Relaxed structures: InGaP2

In InGaP2, one Ga atom in 8 was replaced by Al, Fe or Sn. All runs used one cell of 32 atoms, in which the atoms and the lattice relaxed.

Al substituting for Ga in InGaP2 (I-42d), 1 in 8, relaxed in PBEsol (VASP):
{"group": "I-4", "cell": {"a": 8.022, "c": 22.471}, "sites": [["Al", "2a", 0, 0, 0], ["Ga", "2b", 0, 0, 0.5], ["Ga", "2c", 0, 0.5, 0.25], ["Ga", "2d", 0, 0.5, 0.75], ["Ga", "8g", 0.2493, 0.7505, 0.6252], ["In", "4e", 0, 0, 0.2497], ["In", "4f", 0, 0.5, 0.5], ["In", "8g", 0.2499, 0.2501, 0.625], ["P", "8g", 0.013, 0.737, 0.6877], ["P", "8g", 0.0133, 0.2366, 0.4375], ["P", "8g", 0.0134, 0.7364, 0.1874], ["P", "8g", 0.014, 0.237, 0.9374]]}

Fe substituting for Ga in InGaP2 (I-42d), 1 in 8, spin-polarized, relaxed in PBEsol (VASP):
{"group": "I-4", "cell": {"a": 7.973, "c": 22.506}, "sites": [["Fe", "2a", 0, 0, 0], ["Ga", "2b", 0, 0, 0.5], ["Ga", "2c", 0, 0.5, 0.25], ["Ga", "2d", 0, 0.5, 0.75], ["Ga", "8g", 0.2483, 0.2492, 0.8754], ["In", "4e", 0, 0, 0.2506], ["In", "4f", 0, 0.5, 0.5018], ["In", "8g", 0.2484, 0.7512, 0.8759], ["P", "8g", 0.0129, 0.7358, 0.6868], ["P", "8g", 0.0133, 0.7371, 0.1876], ["P", "8g", 0.0139, 0.2378, 0.4379], ["P", "8g", 0.0141, 0.2242, 0.9396]]}

Sn substituting for Ga in InGaP2 (I-42d), 1 in 8, relaxed in PBEsol (VASP):
{"group": "I-4", "cell": {"a": 8.097, "c": 22.519}, "sites": [["Ga", "2b", 0, 0, 0.5], ["Ga", "2c", 0, 0.5, 0.25], ["Ga", "2d", 0, 0.5, 0.75], ["Ga", "8g", 0.2448, 0.247, 0.3732], ["In", "4e", 0, 0, 0.2476], ["In", "4f", 0, 0.5, 0.0017], ["In", "8g", 0.2444, 0.7525, 0.3731], ["P", "8g", 0.0131, 0.2517, 0.9329], ["P", "8g", 0.0132, 0.7393, 0.6894], ["P", "8g", 0.0135, 0.7348, 0.187], ["P", "8g", 0.0137, 0.2353, 0.4376], ["Sn", "2a", 0, 0, 0]]}
